Relaxed structures from a DFT study of interstitial Al in SiO2 (P3221)

They can include metastable forms and reference structures, such as a clean host or a free molecule. Learned potentials proposed many of the starting structures, and made any amorphous part.

A periodic cell (AlO108Si54, charge -1), relaxed in r2SCAN:
163
Lattice="7.3794 -4.2605 -10.8317 0 8.521 -10.8317 7.3794 4.2605 10.8317" pbc="T T T"
O 8.969 5.558 -17.835
O 5.675 3.661 -16.829
Si 6.214 2.277 -16.216
O 7.501 5.484 -15.827
O 7.724 2.399 -15.664
O 9.998 6.612 -15.609
Si 6.474 6.108 -14.743
Si 8.72 1.958 -14.467
Si 11.048 6.262 -14.437
O 7.564 7.047 -13.988
O 8.226 0.574 -13.802
O 5.868 4.966 -13.792
O 10.574 4.915 -13.698
O 11.135 7.465 -13.354
O 8.738 3.088 -13.309
Si 4.871 4.395 -12.66
Si 7.34 0.008 -12.569
Si 9.663 4.193 -12.585
O 6.395 1.172 -11.983
O 3.98 5.551 -11.992
O 8.708 5.224 -11.809
O 10.641 3.545 -11.48
O 5.763 3.664 -11.527
O 13.002 7.919 -11.465
O 8.299 -0.518 -11.378
O 8.209 7.722 -11.425
Si 8.723 -1.964 -10.768
Si 6.275 2.306 -10.844
Si 13.633 6.585 -10.816
Si 8.779 6.404 -10.71
Si 3.945 6.326 -10.562
O 3.708 7.888 -10.607
O 10.295 6.65 -10.212
O 7.709 2.561 -10.145
O 5.401 6.101 -9.917
O 7.639 -2.435 -9.673
O 5.23 1.807 -9.718
O 2.747 5.66 -9.695
O 10.153 1.709 -9.646
O 12.734 6.092 -9.556
O 7.94 5.995 -9.393
Si 1.36 6.251 -9.134
Si 6.189 -2.231 -9.025
Si 8.71 2.02 -8.994
Si 3.815 2.081 -8.998
Si 11.244 6.265 -8.96
Si 6.47 6.086 -8.74
O 8.147 0.653 -8.355
O 10.746 4.898 -8.256
O 8.129 9.212 -8.349
O 13.109 9.162 -8.343
O 3.692 9.22 -8.236
O 1.65 7.433 -8.075
O 6.229 -1.086 -7.886
O 3.985 3.204 -7.856
O 6.144 4.753 -7.902
O 11.208 7.442 -7.851
O 8.851 3.136 -7.837
O 6.358 7.388 -7.777
Si 2.529 8.556 -7.345
Si 7.193 0.018 -7.219
Si 9.724 4.301 -7.151
Si 7.264 8.577 -7.153
Si 12.161 8.559 -7.181
Si 4.877 4.259 -7.038
O 6.273 1.183 -6.587
O 3.948 5.502 -6.59
O 8.767 5.47 -6.583
O 13.503 5.468 -6.587
O 11.266 9.716 -6.525
O 6.362 9.705 -6.447
O 11.202 1.238 -6.328
O 8.093 -0.661 -6.061
O 3.215 -0.616 -6.116
O 3.185 7.943 -6
O 8.255 7.974 -6.024
O 10.511 3.708 -5.87
Si 8.665 -2.126 -5.664
O 5.543 3.591 -5.736
Si 1.228 2.38 -5.531
Si 3.795 -1.927 -5.378
Si 3.805 6.585 -5.397
Si 8.733 6.572 -5.401
Si 6.105 2.147 -5.307
Si 11.038 2.348 -5.18
O 2.707 2.882 -5.056
O 10.199 6.76 -4.767
O 5.253 6.894 -4.755
O 5.25 -1.667 -4.695
O 7.527 2.347 -4.605
O 12.458 2.67 -4.5
O 4.985 1.545 -4.313
O 7.708 6.083 -4.252
O 2.822 6.024 -4.243
O 12.657 6.07 -4.157
O 5.142 10.282 -4.216
O 10.146 10.353 -4.243
O 10.005 1.793 -4.061
Si 3.548 2.152 -3.873
Si 6.255 6.349 -3.605
Si 11.191 6.369 -3.556
O 2.546 0.945 -3.531
Si 13.603 2.065 -3.534
Si 8.758 10.632 -3.464
Si 8.562 2.109 -3.398
O 13.114 0.633 -2.959
O 5.673 4.981 -3.003
O 10.685 5.051 -2.798
O 8.251 9.237 -2.815
O 3.811 3.161 -2.636
O 8.663 3.443 -2.514
O 11.25 7.59 -2.51
O 8.009 0.967 -2.431
O 6.363 7.448 -2.432
O 13.791 3.075 -2.288
O 8.984 11.71 -2.289
Si 2.442 0.331 -2.007
Si 7.374 -0.429 -1.937
Si 4.746 4.257 -1.9
Si 12.116 0.029 -1.833
O 5.814 -0.526 -1.697
Si 9.661 4.415 -1.729
Si 7.246 8.596 -1.731
O 11.195 1.196 -1.212
O 3.737 5.309 -1.2
O 1.363 1.233 -1.138
O 6.242 9.711 -1.137
O 8.749 5.541 -1.038
Al 4.594 0.393 -0.9
O 5.72 3.637 -0.784
O 10.542 3.66 -0.609
O 8.089 7.994 -0.49
Si 11.087 2.268 -0.011
Si 3.751 6.41 -0.024
Si 5.984 2.252 0.073
Si 8.657 6.628 0.145
O 7.596 2.34 0.474
O 5.242 6.594 0.549
O 7.758 11.095 0.545
O 12.534 2.492 0.658
O 10.127 6.879 0.749
O 2.776 2.454 0.809
O 10.075 1.73 1.12
O 7.676 6.088 1.318
O 5.319 2.443 1.564
Si 8.595 2.023 1.705
Si 6.157 6.282 1.84
Si 3.808 2.211 2.039
O 7.992 9.283 2.409
O 10.668 4.963 2.474
O 5.62 4.996 2.629
O 8.721 3.226 2.802
O 6.072 7.54 2.847
O 3.615 3.311 3.214
Si 7.042 8.628 3.518
Si 9.67 4.299 3.56
Si 4.705 4.357 3.797
O 8.738 5.435 4.23
O 7.983 7.949 4.619
O 5.686 3.667 4.88
Si 6.231 2.301 5.547
O 7.637 2.585 6.282
O 7.585 6.182 6.466

A periodic cell (AlO108Si54, charge -2, atomic moments summing to 0.4 μB), relaxed in r2SCAN:
163
Lattice="7.3794 -4.2605 -10.8317 0 8.521 -10.8317 7.3794 4.2605 10.8317" pbc="T T T"
O 8.791 5.489 -17.663
O 5.741 3.702 -16.906
Si 6.24 2.321 -16.278
O 7.743 2.442 -15.711
O 7.331 5.783 -15.62
Si 8.698 1.963 -14.497
Si 11.017 6.244 -14.492
Si 6.418 6.552 -14.435
O 8.174 0.566 -13.889
O 10.553 4.88 -13.773
O 5.937 5.239 -13.603
O 11.161 7.41 -13.376
O 8.701 3.071 -13.32
Si 7.318 -0.062 -12.667
Si 4.901 4.482 -12.666
Si 9.669 4.169 -12.632
O 6.392 1.068 -12
O 3.937 5.487 -11.862
O 8.783 5.231 -11.825
O 5.755 3.563 -11.652
O 10.68 3.452 -11.6
O 8.315 -0.637 -11.54
O 13.045 7.913 -11.548
O 8.003 7.693 -11.287
Si 6.29 2.255 -10.919
Si 8.728 6.394 -10.709
O 4.291 7.778 -10.47
Si 4.047 6.226 -10.423
O 7.736 2.55 -10.257
O 10.226 6.744 -10.194
O 7.689 -2.391 -9.667
O 10.17 1.709 -9.689
O 5.276 1.793 -9.748
O 5.333 5.578 -9.697
O 2.715 5.818 -9.611
O 12.694 6.147 -9.62
O 7.94 5.817 -9.412
Si 6.219 -2.18 -9.068
Si 8.718 2.047 -9.074
Si 1.282 6.279 -9.086
Si 3.883 2.113 -9.007
Si 11.225 6.356 -8.983
Si 6.514 5.924 -8.676
O 8.113 0.722 -8.4
O 8.198 9.221 -8.354
O 13.109 9.22 -8.399
O 3.348 0.755 -8.334
O 10.769 4.972 -8.285
O 3.436 9.143 -8.312
O 8.857 3.198 -7.958
O 6.375 7.364 -7.951
O 6.228 -1.032 -7.931
O 4.101 3.26 -7.9
O 1.444 7.397 -7.938
O 11.22 7.522 -7.861
O 6.323 4.758 -7.58
Si 7.192 0.065 -7.25
Si 2.365 8.55 -7.283
Si 7.24 8.543 -7.261
Si 9.746 4.315 -7.22
Si 12.191 8.642 -7.204
Si 4.931 4.244 -6.939
O 6.249 1.197 -6.582
O 3.968 5.483 -6.558
O 8.807 5.454 -6.582
O 13.529 5.47 -6.615
O 6.239 9.617 -6.595
O 11.187 1.137 -6.516
O 11.351 9.808 -6.497
O 3.165 -0.565 -6.096
O 8.141 -0.586 -6.131
O 8.172 7.935 -6.079
O 10.546 3.628 -6
O 3.166 7.93 -6.016
Si 8.548 -2.056 -5.565
Si 1.229 2.343 -5.597
O 5.44 3.508 -5.607
Si 3.794 6.59 -5.391
Si 8.698 6.565 -5.418
Si 3.804 -1.846 -5.339
Si 11.047 2.242 -5.348
Si 6.069 2.073 -5.238
O 2.722 2.718 -5.094
O 9.972 -1.873 -4.807
O 10.157 6.77 -4.776
O 12.478 2.553 -4.679
O 5.231 6.904 -4.726
O 5.172 -1.464 -4.593
O 7.493 2.263 -4.543
O 7.676 6.076 -4.268
O 5.096 10.244 -4.311
O 10.112 10.356 -4.268
O 4.969 1.435 -4.248
O 10.02 1.718 -4.214
O 2.81 6.02 -4.24
O 12.66 6.131 -4.232
Si 3.517 2.044 -3.844
Si 13.592 2.002 -3.65
Si 6.228 6.307 -3.594
Si 11.221 6.489 -3.599
Si 8.656 10.532 -3.602
O 2.527 0.851 -3.448
Si 8.652 2.127 -3.434
O 7.745 -1.144 -3.062
O 13.108 0.577 -3.064
O 5.665 4.922 -3.028
O 8.176 9.117 -2.965
O 8.857 3.574 -2.754
O 3.735 3.161 -2.701
O 10.819 5.245 -2.676
O 11.295 7.813 -2.704
O 13.742 3.043 -2.425
O 6.337 7.365 -2.377
O 8.662 11.625 -2.427
O 8.231 1.137 -2.264
O 5.732 -0.693 -2.126
Si 2.301 0.086 -1.999
Si 12.137 -0.001 -1.904
Si 4.793 4.11 -1.93
Si 7.294 -0.139 -1.78
Si 9.744 4.465 -1.77
Si 7.254 8.545 -1.771
O 11.25 1.185 -1.275
Al 4.543 0.151 -1.109
O 1.278 1.055 -1.122
O 3.877 5.161 -1.107
O 6.289 9.678 -1.145
O 5.824 3.342 -0.985
O 8.774 5.502 -1.016
O 10.566 3.627 -0.667
O 8.186 7.994 -0.572
Si 6.186 1.906 -0.206
Si 11.138 2.249 -0.066
Si 3.804 6.365 -0.054
Si 1.353 2.215 -0.019
Si 6.261 10.849 -0.03
Si 8.717 6.641 0.121
O 7.69 2.358 0.444
O 2.811 2.389 0.639
O 12.595 2.52 0.575
O 5.264 6.658 0.56
O 7.74 11.127 0.551
O 10.184 6.898 0.738
O 10.163 1.697 1.092
O 5.357 1.949 1.264
O 7.717 6.162 1.298
Si 8.668 2.011 1.656
Si 3.861 2.009 1.815
Si 6.195 6.281 1.82
O 7.938 9.227 2.335
O 5.697 4.919 2.502
O 8.804 3.231 2.729
O 3.77 3.177 2.948
O 6.08 7.463 2.916
Si 9.686 4.32 3.522
Si 7.048 8.601 3.516
Si 4.733 4.268 3.625
O 8.679 5.441 4.115
O 8.036 7.969 4.61
O 5.667 3.609 4.765
Si 6.155 2.211 5.405
O 7.605 2.429 6.065
O 7.599 6.121 6.396

A periodic cell (AlO108Si54, atomic moments summing to 0.4 μB), relaxed in r2SCAN:
163
Lattice="7.3794 -4.2605 -10.8317 0 8.521 -10.8317 7.3794 4.2605 10.8317" pbc="T T T"
O 8.691 5.351 -17.271
Si 6.18 2.251 -16.185
O 7.661 2.631 -15.649
O 7.712 6.048 -14.938
Si 8.672 2.082 -14.514
Si 6.206 6.287 -14.401
Si 11.188 6.264 -14.368
O 8.078 0.675 -14.013
O 5.669 4.901 -13.794
O 10.639 4.884 -13.751
O 8.742 3.131 -13.285
O 6.223 7.425 -13.251
O 11.223 7.399 -13.223
Si 7.269 0.104 -12.747
Si 4.79 4.266 -12.601
Si 9.661 4.276 -12.616
O 6.374 1.271 -12.079
O 3.83 5.397 -11.967
O 8.71 5.417 -11.989
O 8.415 -0.479 -11.753
O 5.79 3.715 -11.46
O 3.23 7.902 -11.463
O 8.124 7.914 -11.466
O 10.578 3.664 -11.438
O 13.089 7.955 -11.426
Si 6.246 2.297 -10.824
Si 11.129 2.28 -10.829
Si 3.757 6.523 -10.812
Si 8.656 6.536 -10.821
Si 13.602 6.566 -10.795
O 5.207 6.789 -10.157
O 10.126 6.752 -10.202
O 7.368 -2.176 -10.115
O 7.675 2.462 -10.103
Si 6.205 -0.817 -9.741
O 5.137 1.914 -9.715
O 2.75 6.008 -9.655
O 12.588 6.034 -9.658
O 10.165 1.783 -9.636
O 7.669 6.046 -9.637
Si 8.724 2.023 -8.962
Si 3.691 2.07 -9.041
Si 1.297 6.226 -8.993
Si 6.203 6.251 -9
Si 11.124 6.275 -9.023
Al 7.296 -2.992 -8.465
O 5.671 4.845 -8.42
O 10.634 4.884 -8.367
O 13.29 8.823 -8.255
O 3.244 9.143 -8.329
O 8.017 9.134 -8.343
O 8.342 0.642 -8.224
O 6.633 -1.29 -7.953
O 11.137 7.391 -7.859
O 3.738 3.159 -7.848
O 8.757 3.167 -7.827
O 1.417 7.266 -7.755
O 6.25 7.306 -7.773
Si 7.351 -0.036 -7.156
Si 4.743 4.26 -7.235
Si 9.705 4.298 -7.184
Si 2.28 8.515 -7.198
Si 12.151 8.47 -7.204
Si 7.156 8.485 -7.149
O 11.283 9.734 -6.681
O 6.287 1.043 -6.599
O 3.867 5.432 -6.566
O 11.209 1.161 -6.534
O 8.776 5.445 -6.541
O 13.67 5.417 -6.542
O 6.206 9.618 -6.507
O 3.297 -0.582 -6.071
O 0.776 3.63 -6.075
O 5.701 3.582 -6.123
O 10.631 3.669 -6.017
O 8.15 7.922 -6
O 3.26 7.956 -6.037
O 8.2 -0.639 -5.933
O 12.856 7.851 -5.88
Si 3.811 -1.99 -5.468
Si 6.231 2.213 -5.465
Si 1.305 2.258 -5.415
Si 11.15 2.285 -5.373
Si 8.708 6.546 -5.361
Si 3.791 6.567 -5.421
Si 8.712 -2.017 -5.276
O 5.268 -1.761 -4.799
O 7.702 2.446 -4.848
O 2.772 2.487 -4.781
O 5.252 6.805 -4.785
O 10.199 -1.787 -4.729
O 12.607 2.53 -4.73
O 10.168 6.76 -4.706
O 5.247 1.759 -4.272
O 2.767 6.084 -4.27
O 10.169 10.268 -4.319
O 10.147 1.781 -4.207
O 12.63 5.921 -4.162
O 7.699 6.033 -4.203
O 5.277 10.309 -4.156
Si 8.717 10.512 -3.655
Si 3.79 1.994 -3.628
Si 8.66 1.998 -3.622
Si 13.616 2.029 -3.572
Si 6.227 6.3 -3.6
Si 11.166 6.227 -3.544
O 3.318 0.59 -2.991
O 8.142 0.619 -2.966
O 5.668 4.922 -2.98
O 8.173 9.149 -2.981
O 13.095 0.646 -2.932
O 10.59 4.862 -2.906
O 3.835 3.114 -2.461
O 8.65 3.146 -2.483
O 8.797 11.635 -2.494
O 13.697 3.149 -2.4
O 11.257 7.343 -2.377
O 6.262 7.432 -2.447
Si 2.355 -0.014 -1.844
Si 7.196 0.031 -1.792
Si 12.157 0.036 -1.764
Si 4.731 4.297 -1.824
Si 9.586 4.266 -1.79
Si 7.209 8.575 -1.813
O 1.433 1.172 -1.259
O 6.301 1.209 -1.156
O 11.213 1.19 -1.167
O 3.788 5.437 -1.18
O 8.663 5.438 -1.174
O 6.306 9.744 -1.167
O 10.444 3.616 -0.588
O 5.643 3.693 -0.64
O 8.102 7.942 -0.628
Si 1.325 2.373 -0.203
Si 10.967 2.223 0.047
Si 6.146 2.31 0.018
Si 8.614 6.551 -0.001
O 5.218 6.77 0.629
O 10.067 6.81 0.628
O 2.631 2.509 0.713
O 7.679 11.062 0.701
O 7.544 2.597 0.758
O 12.269 2.48 0.931
O 9.901 1.582 1.058
O 5.102 1.772 1.119
O 7.648 6.037 1.188
Si 3.693 2.011 1.828
Si 8.566 1.976 1.841
Si 6.186 6.266 1.824
O 10.594 4.924 2.428
O 8.105 9.102 2.426
O 5.658 4.881 2.457
O 3.785 3.135 2.987
O 8.799 3.08 2.995
O 6.232 7.377 3.001
Si 4.738 4.266 3.634
Si 9.701 4.264 3.609
Si 7.191 8.517 3.624
O 8.737 5.375 4.273
O 5.676 3.623 4.784
Si 6.218 2.257 5.447
O 7.707 2.498 6.018
O 7.69 6.049 6.603

A periodic cell (AlO108Si54, charge +2, atomic moments summing to 0.4 μB), relaxed in r2SCAN:
163
Lattice="7.3794 -4.2605 -10.8317 0 8.521 -10.8317 7.3794 4.2605 10.8317" pbc="T T T"
Al 7.471 4.417 -18.955
O 5.794 5.289 -18.85
O 8.666 5.29 -17.625
O 5.652 3.733 -16.794
Si 6.205 2.311 -16.177
O 7.661 2.495 -15.504
O 7.611 5.911 -15.244
Si 6.207 6.226 -14.489
Si 11.092 6.217 -14.544
Si 8.673 1.936 -14.355
O 5.709 4.821 -13.884
O 10.559 4.847 -13.894
O 8.171 0.55 -13.686
O 11.151 7.352 -13.392
O 6.382 7.32 -13.319
O 8.791 3.052 -13.196
Si 4.83 4.224 -12.662
Si 9.719 4.25 -12.643
Si 7.218 -0.067 -12.533
O 3.943 5.424 -12.059
O 8.787 5.391 -11.989
O 6.314 1.097 -11.897
O 13.088 7.882 -11.571
O 5.802 3.647 -11.511
O 10.747 3.706 -11.522
O 3.293 7.892 -11.467
O 8.233 7.907 -11.515
O 8.074 -0.735 -11.296
Si 3.905 6.517 -10.888
Si 6.312 2.292 -10.804
Si 8.759 6.537 -10.849
O 10.246 6.779 -10.261
O 7.796 2.525 -10.22
O 5.341 6.784 -10.221
O 2.911 5.938 -9.733
O 12.722 6.11 -9.656
O 5.336 1.861 -9.59
O 10.285 1.909 -9.639
O 7.792 6.081 -9.633
O 7.628 -2.631 -9.452
Si 1.461 6.251 -9.166
Si 6.123 -1.97 -9.056
Si 11.245 6.371 -9.064
Si 3.84 2.077 -9.025
Si 8.821 2.162 -9.026
Si 6.322 6.317 -9.013
O 8.242 9.204 -8.363
O 8.351 0.814 -8.272
O 5.771 4.956 -8.343
O 10.76 5.053 -8.3
O 6.249 -0.68 -8.171
O 0.935 5.083 -8.233
O 1.685 7.663 -8.229
O 3.666 9.334 -8.074
O 11.315 7.611 -8.011
O 3.849 3.22 -7.885
O 8.823 3.339 -7.928
O 6.34 7.471 -7.878
Si 7.259 0.216 -7.27
Si 4.789 4.342 -7.218
Si 9.743 4.44 -7.206
Si 2.613 8.578 -7.191
Si 7.258 8.624 -7.221
Si 12.063 8.651 -7.08
O 6.324 9.812 -6.655
O 11.27 1.341 -6.605
O 3.826 5.494 -6.606
O 8.784 5.591 -6.617
O 13.691 5.552 -6.588
O 6.323 1.267 -6.528
O 11.067 9.75 -6.512
O 8.045 -0.736 -6.225
O 3.205 -0.505 -6.025
O 0.746 3.739 -5.984
O 5.654 3.737 -5.996
O 10.607 3.801 -6
O 8.126 8.035 -5.99
O 3.156 7.877 -5.899
Si 8.603 -2.054 -5.53
Si 3.692 -1.881 -5.357
Si 1.282 2.331 -5.395
Si 11.15 2.41 -5.398
Si 8.681 6.641 -5.397
Si 6.19 2.366 -5.346
Si 3.753 6.468 -5.325
O 10.086 -1.897 -4.95
O 5.189 -1.722 -4.779
O 2.732 2.561 -4.731
O 7.654 2.592 -4.725
O 12.597 2.639 -4.723
O 5.204 6.771 -4.721
O 10.143 6.876 -4.748
O 10.128 1.835 -4.283
O 7.694 6.053 -4.262
O 5.173 10.276 -4.348
O 5.18 1.802 -4.216
O 2.734 5.924 -4.209
O 12.566 6.018 -4.241
O 10.106 10.386 -4.186
Si 3.719 2.039 -3.565
Si 8.677 2.033 -3.611
Si 13.581 2.021 -3.601
Si 6.242 6.244 -3.595
Si 11.108 6.273 -3.599
Si 8.623 10.555 -3.583
O 8.187 0.603 -3.041
O 13.008 0.618 -3.047
O 5.702 4.843 -3.016
O 10.556 4.876 -3.023
O 8.116 9.133 -3.025
O 3.149 0.665 -2.926
O 13.677 3.048 -2.352
O 3.808 3.131 -2.373
O 8.721 3.1 -2.399
O 6.323 7.32 -2.392
O 11.232 7.335 -2.388
O 8.7 11.615 -2.362
Si 12.098 -0.042 -1.89
Si 2.288 -0.034 -1.757
Si 7.287 -0.021 -1.849
Si 4.801 4.271 -1.804
Si 9.665 4.268 -1.82
Si 7.257 8.496 -1.815
O 6.352 1.126 -1.197
O 11.142 1.069 -1.205
O 8.774 5.429 -1.152
O 6.308 9.632 -1.172
O 3.904 5.427 -1.13
O 1.314 1.026 -1.001
O 10.64 3.632 -0.694
O 5.797 3.664 -0.691
O 8.26 7.96 -0.665
Si 11.104 2.225 -0.089
Si 6.334 2.284 -0.068
Si 6.278 10.79 -0.067
Si 3.892 6.6 -0.015
Si 8.79 6.577 -0.017
Si 1.3 2.162 0.116
O 12.623 2.412 0.484
O 7.787 11.021 0.549
O 7.79 2.507 0.581
O 5.368 6.824 0.587
O 10.275 6.794 0.575
O 2.72 2.339 0.81
O 5.316 1.85 1.113
O 10.225 1.801 1.193
O 7.83 6.141 1.205
Si 8.745 2.058 1.803
Si 6.353 6.397 1.793
Si 3.938 2.136 1.856
O 5.861 5.05 2.516
O 10.678 4.966 2.464
O 8.786 3.215 2.93
O 3.91 3.38 2.857
O 6.375 7.586 2.885
Si 9.689 4.372 3.599
Si 4.842 4.46 3.612
Si 7.274 8.663 3.651
O 8.749 5.526 4.221
O 5.667 3.753 4.807
Si 6.208 2.351 5.391
O 7.637 2.587 6.098
O 7.656 6.044 6.578

A periodic cell (AlO48Si24, charge +3), relaxed in r2SCAN:
73
Lattice="-4.9196 -8.521 0 -9.8392 0 0 0 0 -10.8317" pbc="T T T"
Si -8.569 -6.21 -10.793
Si -1.327 -2.114 -10.786
Si -3.568 -6.09 -10.672
O -7.055 -5.99 -10.277
O -9.706 -1.865 -10.154
O -11.954 -5.877 -10.052
O -4.776 -1.75 -10.085
O -7.264 -2.69 -10.04
O -2.352 -2.629 -9.655
O -9.514 -6.692 -9.587
O -4.608 -6.681 -9.613
Si -6.122 -6.515 -9.059
Si -8.602 -2.425 -9.124
Si -10.968 -6.504 -8.922
Si -3.745 -2.292 -8.924
O -6.663 -7.948 -8.561
O -11.517 -7.95 -8.447
O -9.048 -3.797 -8.414
O -4.38 -3.601 -8.24
O -8.307 -1.339 -7.97
O -6.144 -5.472 -7.813
O -3.569 -1.169 -7.784
O -10.925 -5.495 -7.667
Si -7.513 -8.493 -7.306
Si -7.487 -0.129 -7.301
Si -9.959 -4.306 -7.168
Si -5.183 -4.401 -7.096
O -13.387 -7.596 -6.582
O -8.406 -7.332 -6.638
O -10.864 -3.08 -6.612
O -6.087 -3.372 -6.186
O -1.555 -0.513 -6.178
O -4.155 -5.075 -6.056
O -6.507 -0.743 -6.13
O -9.033 -4.85 -5.953
Si -10.861 -1.88 -5.556
Si -13.465 -6.465 -5.438
Si -8.468 -6.269 -5.433
Si -6.133 -2.053 -5.326
O -9.391 -1.706 -4.889
O -12.006 -6.214 -4.782
O -7.027 -6.042 -4.744
O -4.765 -1.779 -4.395
O -9.466 -6.892 -4.289
O -2.01 -2.261 -4.298
O -4.596 -6.96 -4.228
O -7.011 -2.09 -3.867
Si -10.907 -6.555 -3.687
Si -6.03 -6.567 -3.598
Si -3.396 -2.313 -3.589
Si -8.663 -2.079 -3.519
O -11.392 -8.039 -2.966
O -3.759 -3.737 -2.965
O -6.654 -7.866 -2.852
O -9.106 -3.469 -2.884
Al -5.63 -1.231 -2.699
O -10.86 -5.44 -2.538
O -5.818 -5.362 -2.515
O -3.724 -1.102 -2.432
O -8.736 -0.871 -2.43
Si -4.84 -4.281 -1.876
Si -12.603 -8.364 -1.808
Si -10.044 -4.249 -1.796
Si -7.601 -8.464 -1.707
O -5.68 -2.863 -1.52
O -11.091 -3.193 -1.17
O -8.613 -7.383 -1.108
O -13.253 -7.143 -1.095
O -6.535 -0.761 -1.003
O -9.091 -4.848 -0.65
O -1.845 -0.726 -0.607
O -4.146 -4.73 -0.511
Si -6.091 -2.081 -0.066

A periodic cell (AlO48Si24, charge +3), relaxed in r2SCAN:
73
Lattice="-4.9196 -8.521 0 -9.8392 0 0 0 0 -10.8317" pbc="T T T"
Si -6.037 -1.965 -10.763
O -11.771 -5.864 -10.458
O -6.864 -5.992 -10.292
O -9.526 -1.837 -10.331
O -4.584 -1.701 -10.109
O -9.333 -6.726 -9.688
O -2.11 -2.571 -9.706
O -7.067 -2.317 -9.543
O -4.264 -6.761 -9.425
Si -10.825 -6.361 -9.236
Si -8.584 -2.157 -9.084
Si -5.987 -6.408 -9.029
Si -3.528 -2.258 -9.021
O -11.688 -7.642 -8.664
O -6.374 -7.838 -8.413
Si -13.216 -7.719 -8.281
O -4.088 -3.605 -8.342
O -10.843 -5.28 -8.059
O -9.059 -3.314 -8.102
O -8.768 -0.758 -8.093
O -5.953 -5.31 -7.883
O -3.258 -1.191 -7.82
Si -2.336 -0.027 -7.256
Si -9.958 -4.28 -7.172
Si -5.091 -4.111 -7.194
O -13.646 -7.287 -6.73
O -6.046 -2.98 -6.603
O -8.132 -7.541 -6.408
O -11.008 -3.374 -6.333
O -1.1 -0.71 -6.286
O -8.984 -5.047 -6.17
Al -8.948 -0.56 -6.111
O -4.186 -4.762 -6.005
O -7.264 -0.782 -5.803
Si -8.462 -6.339 -5.369
Si -3.658 -6.144 -5.431
Si -11.036 -2.128 -5.353
Si -6.29 -1.981 -5.345
O -12.011 -6.093 -4.871
O -9.491 -1.796 -4.787
O -7.081 -5.945 -4.651
O -4.846 -1.598 -4.72
O -4.645 -6.906 -4.398
O -9.563 -6.852 -4.311
O -2.341 -2.219 -4.296
O -7.096 -2.769 -4.159
Si -11.019 -6.618 -3.67
Si -6.048 -6.569 -3.59
Si -3.815 -2.111 -3.591
Si -8.51 -2.416 -3.515
O -11.619 -7.978 -3.05
O -9.229 -3.754 -3.057
O -6.545 -7.998 -3.034
O -4.214 -3.541 -2.946
O -10.981 -5.54 -2.458
O -5.858 -5.497 -2.408
O -8.482 -1.247 -2.412
O -3.678 -1.047 -2.4
Si -7.516 -8.519 -1.841
Si -10.077 -4.365 -1.82
Si -5.086 -4.235 -1.772
Si -7.532 -0.072 -1.819
O -8.331 -7.266 -1.253
O -11.013 -3.194 -1.237
O -13.381 -7.439 -1.111
O -6.036 -3.171 -1.018
O -9.04 -4.845 -0.659
O -1.694 -0.653 -0.674
O -6.555 -0.623 -0.664
O -4.153 -4.869 -0.582
Si -13.253 -6.187 -0.13
Si -8.378 -6.197 -0.075
Si -11.023 -2.063 -0.092
